Relaxed structures: AuCu5Zn2

In AuCu5Zn2, one Au atom in 4 was replaced by Ni, Ag or Pt. All runs used one cell of 32 atoms, in which the atoms and the lattice relaxed.

AuCu5Zn2 (Pbam), relaxed in r2SCAN:
{"group": "Pbam", "cell": {"a": 5.293, "b": 10.524, "c": 3.659}, "sites": [["Au", "2c", 0, 0.5, 0], ["Cu", "2a", 0, 0, 0], ["Cu", "4g", 0.0018, 0.2456, 0], ["Cu", "4h", 0.242, 0.1304, 0.5], ["Zn", "4h", 0.2409, 0.8704, 0.5]]}

AuCu5Zn2 (Pbam), relaxed in PBEsol:
{"group": "Pbam", "cell": {"a": 5.268, "b": 10.476, "c": 3.642}, "sites": [["Au", "2c", 0, 0.5, 0], ["Cu", "2a", 0, 0, 0], ["Cu", "4g", 0.0021, 0.2457, 0], ["Cu", "4h", 0.2429, 0.1301, 0.5], ["Zn", "4h", 0.2409, 0.8705, 0.5]]}

AuCu5Zn2 (Pbam), relaxed in r2SCAN+rVV10:
{"group": "Pbam", "cell": {"a": 5.27, "b": 10.48, "c": 3.641}, "sites": [["Au", "2c", 0, 0.5, 0], ["Cu", "2a", 0, 0, 0], ["Cu", "4g", 0.0017, 0.2456, 0], ["Cu", "4h", 0.2421, 0.1304, 0.5], ["Zn", "4h", 0.2409, 0.8704, 0.5]]}

AuCu5Zn2 (Pbam), relaxed in HSE06:
{"group": "Pbam", "cell": {"a": 5.342, "b": 10.581, "c": 3.748}, "sites": [["Au", "2c", 0, 0.5, 0], ["Cu", "2a", 0, 0, 0], ["Cu", "4g", 0.0015, 0.2452, 0], ["Cu", "4h", 0.2443, 0.13, 0.5], ["Zn", "4h", 0.244, 0.8719, 0.5]]}

AuCu5Zn2 (Pbam), relaxed in HISS:
{"group": "Pbam", "cell": {"a": 5.327, "b": 10.553, "c": 3.745}, "sites": [["Au", "2c", 0, 0.5, 0], ["Cu", "2a", 0, 0, 0], ["Cu", "4g", 0.0004, 0.245, 0], ["Cu", "4h", 0.2442, 0.1301, 0.5], ["Zn", "4h", 0.2453, 0.8721, 0.5]]}

Ni substituting for Au in AuCu5Zn2 (Pbam), 1 in 4, relaxed in r2SCAN:
{"group": "C2/m", "cell": {"a": 10.495, "b": 7.301, "c": 10.435, "beta": 90.53}, "sites": [["Au", "2d", 0, 0.5, 0.5], ["Au", "4i", 0.2497, 0.5, 0.9995], ["Cu", "2a", 0, 0, 0], ["Cu", "2b", 0, 0.5, 0], ["Cu", "4i", 0.0006, 0.5, 0.2469], ["Cu", "4i", 0.0014, 0, 0.2526], ["Cu", "4i", 0.2458, 0, 0.4996], ["Cu", "4i", 0.2466, 0.5, 0.7425], ["Cu", "4i", 0.2481, 0.5, 0.2565], ["Cu", "8j", 0.1204, 0.2486, 0.867], ["Cu", "8j", 0.1272, 0.2429, 0.374], ["Ni", "2c", 0, 0, 0.5], ["Zn", "8j", 0.1217, 0.2489, 0.1313], ["Zn", "8j", 0.1245, 0.2402, 0.6239]]}

Ni substituting for Au in AuCu5Zn2 (Pbam), 1 in 4, relaxed in PBEsol:
{"group": "C2/m", "cell": {"a": 10.444, "b": 7.274, "c": 10.387, "beta": 90.57}, "sites": [["Au", "2d", 0, 0.5, 0.5], ["Au", "4i", 0.2497, 0.5, 0.9995], ["Cu", "2a", 0, 0, 0], ["Cu", "2b", 0, 0.5, 0], ["Cu", "4i", 0.0003, 0.5, 0.2469], ["Cu", "4i", 0.0011, 0, 0.2523], ["Cu", "4i", 0.246, 0, 0.4996], ["Cu", "4i", 0.247, 0.5, 0.7427], ["Cu", "4i", 0.248, 0.5, 0.2563], ["Cu", "8j", 0.1209, 0.2486, 0.8674], ["Cu", "8j", 0.1268, 0.2432, 0.3741], ["Ni", "2c", 0, 0, 0.5], ["Zn", "8j", 0.1216, 0.2489, 0.131], ["Zn", "8j", 0.1248, 0.2406, 0.624]]}

Ni substituting for Au in AuCu5Zn2 (Pbam), 1 in 4, relaxed in r2SCAN+rVV10:
{"group": "C2/m", "cell": {"a": 10.444, "b": 7.271, "c": 10.39, "beta": 90.56}, "sites": [["Au", "2d", 0, 0.5, 0.5], ["Au", "4i", 0.2497, 0.5, 0.9995], ["Cu", "2a", 0, 0, 0], ["Cu", "2b", 0, 0.5, 0], ["Cu", "4i", 0.0005, 0.5, 0.2469], ["Cu", "4i", 0.0014, 0, 0.2525], ["Cu", "4i", 0.2459, 0, 0.4996], ["Cu", "4i", 0.2466, 0.5, 0.7425], ["Cu", "4i", 0.2481, 0.5, 0.2564], ["Cu", "8j", 0.1205, 0.2486, 0.867], ["Cu", "8j", 0.1271, 0.243, 0.374], ["Ni", "2c", 0, 0, 0.5], ["Zn", "8j", 0.1217, 0.2488, 0.1312], ["Zn", "8j", 0.1246, 0.2403, 0.6239]]}

Ni substituting for Au in AuCu5Zn2 (Pbam), 1 in 4, relaxed in HSE06:
{"group": "C2/m", "cell": {"a": 10.596, "b": 7.458, "c": 10.52, "beta": 91.44}, "sites": [["Au", "2d", 0, 0.5, 0.5], ["Au", "4i", 0.2496, 0.5, 0.9992], ["Cu", "2a", 0, 0, 0], ["Cu", "2b", 0, 0.5, 0], ["Cu", "4i", 0.0015, 0.5, 0.2465], ["Cu", "4i", 0.0026, 0, 0.252], ["Cu", "4i", 0.2459, 0, 0.4995], ["Cu", "4i", 0.2462, 0.5, 0.7421], ["Cu", "4i", 0.2492, 0.5, 0.2562], ["Cu", "8j", 0.1205, 0.2485, 0.8675], ["Cu", "8j", 0.1266, 0.244, 0.3736], ["Ni", "2c", 0, 0, 0.5], ["Zn", "8j", 0.1228, 0.2394, 0.6227], ["Zn", "8j", 0.1238, 0.249, 0.1295]]}

Ni substituting for Au in AuCu5Zn2 (Pbam), 1 in 4, relaxed in HISS:
{"group": "C2/m", "cell": {"a": 10.573, "b": 7.443, "c": 10.496, "beta": 91.53}, "sites": [["Au", "2d", 0, 0.5, 0.5], ["Au", "4i", 0.2495, 0.5, 0.9991], ["Cu", "2a", 0, 0, 0], ["Cu", "2b", 0, 0.5, 0], ["Cu", "4i", 0.0023, 0.5, 0.2465], ["Cu", "4i", 0.0035, 0, 0.2518], ["Cu", "4i", 0.2455, 0.5, 0.7419], ["Cu", "4i", 0.2459, 0, 0.4996], ["Cu", "4i", 0.2499, 0, 0.7438], ["Cu", "8j", 0.1201, 0.2485, 0.8674], ["Cu", "8j", 0.1269, 0.2443, 0.3735], ["Ni", "2c", 0, 0, 0.5], ["Zn", "8j", 0.122, 0.239, 0.6223], ["Zn", "8j", 0.1246, 0.249, 0.1293]]}

Ag substituting for Au in AuCu5Zn2 (Pbam), 1 in 4, relaxed in r2SCAN:
{"group": "C2/m", "cell": {"a": 10.589, "b": 7.318, "c": 10.513, "beta": 90.0}, "sites": [["Ag", "2c", 0, 0, 0.5], ["Au", "2d", 0, 0.5, 0.5], ["Au", "4i", 0.2498, 0, 0.0001], ["Cu", "2a", 0, 0, 0], ["Cu", "2b", 0, 0.5, 0], ["Cu", "4i", 0.0008, 0.5, 0.2456], ["Cu", "4i", 0.0012, 0, 0.2459], ["Cu", "4i", 0.2477, 0, 0.745], ["Cu", "4i", 0.2494, 0, 0.4996], ["Cu", "4i", 0.2496, 0, 0.2547], ["Cu", "8j", 0.1209, 0.2505, 0.1304], ["Cu", "8j", 0.1287, 0.2502, 0.6301], ["Zn", "8j", 0.1204, 0.2502, 0.8702], ["Zn", "8j", 0.1298, 0.2505, 0.3706]]}

Ag substituting for Au in AuCu5Zn2 (Pbam), 1 in 4, relaxed in PBEsol:
{"group": "C2/m", "cell": {"a": 10.538, "b": 7.282, "c": 10.466, "beta": 90.03}, "sites": [["Ag", "2c", 0, 0, 0.5], ["Au", "2d", 0, 0.5, 0.5], ["Au", "4i", 0.2498, 0, 0], ["Cu", "2a", 0, 0, 0], ["Cu", "2b", 0, 0.5, 0], ["Cu", "4i", 0.0009, 0.5, 0.7543], ["Cu", "4i", 0.0012, 0, 0.754], ["Cu", "4i", 0.2479, 0, 0.2549], ["Cu", "4i", 0.2495, 0, 0.5003], ["Cu", "4i", 0.2499, 0, 0.7454], ["Cu", "8j", 0.1214, 0.2503, 0.8698], ["Cu", "8j", 0.1283, 0.25, 0.3702], ["Zn", "8j", 0.1205, 0.2501, 0.1297], ["Zn", "8j", 0.1296, 0.2502, 0.6292]]}

Ag substituting for Au in AuCu5Zn2 (Pbam), 1 in 4, relaxed in r2SCAN+rVV10:
{"group": "C2/m", "cell": {"a": 10.54, "b": 7.283, "c": 10.468, "beta": 90.02}, "sites": [["Ag", "2c", 0, 0, 0.5], ["Au", "2d", 0, 0.5, 0.5], ["Au", "4i", 0.2498, 0, 0], ["Cu", "2a", 0, 0, 0], ["Cu", "2b", 0, 0.5, 0], ["Cu", "4i", 0.0008, 0.5, 0.7543], ["Cu", "4i", 0.0012, 0, 0.754], ["Cu", "4i", 0.2478, 0, 0.2549], ["Cu", "4i", 0.2495, 0, 0.5004], ["Cu", "4i", 0.2497, 0, 0.7453], ["Cu", "8j", 0.121, 0.2504, 0.8696], ["Cu", "8j", 0.1286, 0.2501, 0.37], ["Zn", "8j", 0.1204, 0.2501, 0.1298], ["Zn", "8j", 0.1297, 0.2503, 0.6293]]}

Ag substituting for Au in AuCu5Zn2 (Pbam), 1 in 4, relaxed in HSE06:
{"group": "C2/m", "cell": {"a": 10.691, "b": 7.492, "c": 10.581, "beta": 90.03}, "sites": [["Ag", "2c", 0, 0, 0.5], ["Au", "2d", 0, 0.5, 0.5], ["Au", "4i", 0.2499, 0, 0.0001], ["Cu", "2a", 0, 0, 0], ["Cu", "2b", 0, 0.5, 0], ["Cu", "4i", 0.0009, 0.5, 0.245], ["Cu", "4i", 0.0014, 0, 0.2453], ["Cu", "4i", 0.2472, 0, 0.7448], ["Cu", "4i", 0.2493, 0, 0.255], ["Cu", "4i", 0.2496, 0, 0.4995], ["Cu", "8j", 0.1222, 0.2505, 0.1297], ["Cu", "8j", 0.1274, 0.2506, 0.6298], ["Zn", "8j", 0.1218, 0.2501, 0.8717], ["Zn", "8j", 0.1288, 0.2512, 0.3717]]}

Ag substituting for Au in AuCu5Zn2 (Pbam), 1 in 4, relaxed in HISS:
{"group": "C2/m", "cell": {"a": 10.662, "b": 7.488, "c": 10.553, "beta": 90.06}, "sites": [["Ag", "2c", 0, 0, 0.5], ["Au", "2d", 0, 0.5, 0.5], ["Au", "4i", 0.2499, 0, 0.0002], ["Cu", "2a", 0, 0, 0], ["Cu", "2b", 0, 0.5, 0], ["Cu", "4i", 0.0005, 0.5, 0.2448], ["Cu", "4i", 0.0011, 0, 0.2451], ["Cu", "4i", 0.2474, 0, 0.7448], ["Cu", "4i", 0.2488, 0, 0.2552], ["Cu", "4i", 0.2497, 0, 0.4995], ["Cu", "8j", 0.1222, 0.2505, 0.1298], ["Cu", "8j", 0.1274, 0.2507, 0.63], ["Zn", "8j", 0.1224, 0.25, 0.8719], ["Zn", "8j", 0.1284, 0.2516, 0.3718]]}

Pt substituting for Au in AuCu5Zn2 (Pbam), 1 in 4, relaxed in r2SCAN:
{"group": "C2/m", "cell": {"a": 10.549, "b": 7.332, "c": 10.481, "beta": 90.3}, "sites": [["Au", "2d", 0, 0.5, 0.5], ["Au", "4i", 0.2499, 0, 0.0005], ["Cu", "2a", 0, 0, 0], ["Cu", "2b", 0, 0.5, 0], ["Cu", "4i", 0, 0.5, 0.754], ["Cu", "4i", 0.0011, 0, 0.2467], ["Cu", "4i", 0.2481, 0.5, 0.7442], ["Cu", "4i", 0.2485, 0.5, 0.2549], ["Cu", "4i", 0.2494, 0, 0.4993], ["Cu", "8j", 0.1209, 0.2495, 0.8685], ["Cu", "8j", 0.1291, 0.2477, 0.3705], ["Pt", "2c", 0, 0, 0.5], ["Zn", "8j", 0.1212, 0.25, 0.1296], ["Zn", "8j", 0.1268, 0.2454, 0.6273]]}

Pt substituting for Au in AuCu5Zn2 (Pbam), 1 in 4, relaxed in PBEsol:
{"group": "C2/m", "cell": {"a": 10.494, "b": 7.305, "c": 10.43, "beta": 90.29}, "sites": [["Au", "2d", 0, 0.5, 0.5], ["Au", "4i", 0.2498, 0, 0.0004], ["Cu", "2a", 0, 0, 0], ["Cu", "2b", 0, 0.5, 0], ["Cu", "4i", 0.0004, 0.5, 0.7541], ["Cu", "4i", 0.0007, 0, 0.2467], ["Cu", "4i", 0.2484, 0.5, 0.2549], ["Cu", "4i", 0.2486, 0.5, 0.7443], ["Cu", "4i", 0.2494, 0, 0.4994], ["Cu", "8j", 0.1214, 0.2496, 0.8689], ["Cu", "8j", 0.1285, 0.2479, 0.3707], ["Pt", "2c", 0, 0, 0.5], ["Zn", "8j", 0.1212, 0.25, 0.1294], ["Zn", "8j", 0.1271, 0.2458, 0.6274]]}

Pt substituting for Au in AuCu5Zn2 (Pbam), 1 in 4, relaxed in r2SCAN+rVV10:
{"group": "C2/m", "cell": {"a": 10.499, "b": 7.3, "c": 10.436, "beta": 90.3}, "sites": [["Au", "2d", 0, 0.5, 0.5], ["Au", "4i", 0.2499, 0, 0.0005], ["Cu", "2a", 0, 0, 0], ["Cu", "2b", 0, 0.5, 0], ["Cu", "4i", 0.0001, 0.5, 0.7541], ["Cu", "4i", 0.001, 0, 0.2467], ["Cu", "4i", 0.2483, 0.5, 0.7442], ["Cu", "4i", 0.2486, 0.5, 0.2549], ["Cu", "4i", 0.2495, 0, 0.4994], ["Cu", "8j", 0.121, 0.2495, 0.8686], ["Cu", "8j", 0.129, 0.2479, 0.3705], ["Pt", "2c", 0, 0, 0.5], ["Zn", "8j", 0.1212, 0.25, 0.1296], ["Zn", "8j", 0.127, 0.2457, 0.6274]]}

Pt substituting for Au in AuCu5Zn2 (Pbam), 1 in 4, relaxed in HSE06:
{"group": "C2/m", "cell": {"a": 10.638, "b": 7.489, "c": 10.569, "beta": 90.9}, "sites": [["Au", "2d", 0, 0.5, 0.5], ["Au", "4i", 0.2498, 0, 0.0004], ["Cu", "2a", 0, 0, 0], ["Cu", "2b", 0, 0.5, 0], ["Cu", "4i", 0.0003, 0.5, 0.2457], ["Cu", "4i", 0.0015, 0, 0.2464], ["Cu", "4i", 0.2479, 0.5, 0.7438], ["Cu", "4i", 0.2484, 0.5, 0.2553], ["Cu", "4i", 0.2493, 0, 0.4993], ["Cu", "8j", 0.1217, 0.2496, 0.8687], ["Cu", "8j", 0.1276, 0.2474, 0.3708], ["Pt", "2c", 0, 0, 0.5], ["Zn", "8j", 0.123, 0.25, 0.1282], ["Zn", "8j", 0.1252, 0.2446, 0.626]]}

Pt substituting for Au in AuCu5Zn2 (Pbam), 1 in 4, relaxed in HISS:
{"group": "C2/m", "cell": {"a": 10.61, "b": 7.479, "c": 10.543, "beta": 91.08}, "sites": [["Au", "2d", 0, 0.5, 0.5], ["Au", "4i", 0.2498, 0, 0.0004], ["Cu", "2a", 0, 0, 0], ["Cu", "2b", 0, 0.5, 0], ["Cu", "4i", 0.001, 0.5, 0.2456], ["Cu", "4i", 0.0021, 0, 0.2462], ["Cu", "4i", 0.2473, 0.5, 0.7436], ["Cu", "4i", 0.2491, 0.5, 0.2554], ["Cu", "4i", 0.2493, 0, 0.4994], ["Cu", "8j", 0.1214, 0.2496, 0.8687], ["Cu", "8j", 0.1276, 0.2474, 0.3706], ["Pt", "2c", 0, 0, 0.5], ["Zn", "8j", 0.1238, 0.25, 0.128], ["Zn", "8j", 0.1246, 0.2444, 0.6257]]}
